Crystal record: Ba4SrCr5O14 (P-3m1)

The starting structure is that of Ba5V5O14 (P-3m1), with V replaced by Cr, and the Ba on one of its sites replaced by Sr.

VASP relaxed the atoms and the lattice in PBE+U, with PBE PAW potentials (O, Cr_pv, Sr_sv, Ba_sv_GW), a 520 eV cutoff, Gaussian smearing of 0.05 eV, U = 3.7 eV on Cr d and 5×5×2 k-points along the computed cell's own vectors. r2SCAN was run once at that geometry, with no U, from the same starting spins. Its potential for Cr has the 3p shell in the core. The spins are collinear and spin–orbit coupling is left out, so no moment has an orbital part. An atom's moment is the part within a sphere round it, so the atoms' moments needn't add up to the cell's. In a test, such moments on V to Ni lay typically 0.2 to 0.4 μB from measured ordered moments. In a test, a search of spin orders like the one below ended with antiparallel spins for three in four known antiferromagnets, and with parallel ones for seven in eight ferromagnets.

Computing times, on virtual CPUs of a shared server
Method | k-points | Work | Runs | Total CPU time
PBE+U (VASP) | 5×5×2 | 1 cell of 24 atoms, relaxed | 9 | 7.7 h
r2SCAN (VASP) | 5×5×2 | 1 cell of 24 atoms, fixed geometry | 1 | 71 min
A total includes any relaxation, mostly from another method's geometry, and further runs for band edges, spin states, other properties or references, whose cells and meshes can differ.

In a metal, r2SCAN tends to overstate moments. The PBE+U formation energy is against the pure elements, each relaxed by the same method but with no U on Cr. It includes the fitted corrections of Wang et al. (2021) that the Materials Project uses: −0.687 eV for each O and −1.999 eV for each Cr. In a test on known compounds, such values lay typically 0.05 eV per atom from measured enthalpies, and over 0.18 in one case of ten. It doesn't show whether the crystal is stable against other compounds.

The crystal is trigonal (P-3m1). Its 24-atom cell in POSCAR format:
Ba4SrCr5O14
1.0
5.7977 0 0
-2.8988 5.021 0
0 0 12.0107
O Cr Sr Ba
14 5 1 4
Direct
0.8479 0.1521 0.893
0.8479 0.6958 0.893
0.3042 0.1521 0.893
0.6958 0.8479 0.107
0.1521 0.3042 0.107
0.1521 0.8479 0.107
0.835 0.165 0.3197
0.835 0.67 0.3197
0.33 0.165 0.3197
0.67 0.835 0.6803
0.3333 0.6667 0.4864
0.6667 0.3333 0.5136
0.165 0.33 0.6803
0.165 0.835 0.6803
0 0 0
0.6667 0.3333 0.3724
0.3333 0.6667 0.6276
0 0 0.7862
0 0 0.2138
0 0 0.5
0.6667 0.3333 0.0715
0.3333 0.6667 0.9285
0.6667 0.3333 0.7323
0.3333 0.6667 0.2677

Spin moments in μB, in the same order of atoms:
PBE+U: −0.01 −0.01 −0.01 −0.01 −0.01 −0.01 −0.02 −0.02 −0.02 −0.02 −0.08 −0.08 −0.02 −0.02 2.70 1.72 1.72 −2.87 −2.87 0.00 0.00 0.00 0.00 0.00
r2SCAN: 0.00 0.00 0.00 0.00 0.00 0.00 0.01 0.01 0.01 0.01 −0.04 −0.04 0.01 0.01 2.55 1.49 1.49 −2.75 −2.75 0.00 0.00 0.00 0.00 0.00

Property | Method and value
Net spin moment of the 24-atom cell | PBE+U gives 0.00 μB, r2SCAN gives 0.01 μB
Formation energy | PBE+U gives −2.638 eV/atom
Volume | PBE+U gives 14.57 Å³ per atom

In PBE+U the state given has antiparallel spins that cancel, and no gap or one of under 0.1 eV. Its spins started with sizes of 4 μB on Cr. The crystal was first relaxed from a start with parallel spins, and two other patterns of signs were then tried at that geometry. The lower lay 31 meV per atom of Cr below the first state, so it was relaxed in its turn and is the one given. The first had parallel spins, with a net moment of 12.00 μB for this cell. An order that wasn't tried may lie lower. The relaxation kept the symmetry of the atoms and their starting spins. Any distortions of under 0.02 Å were then averaged out.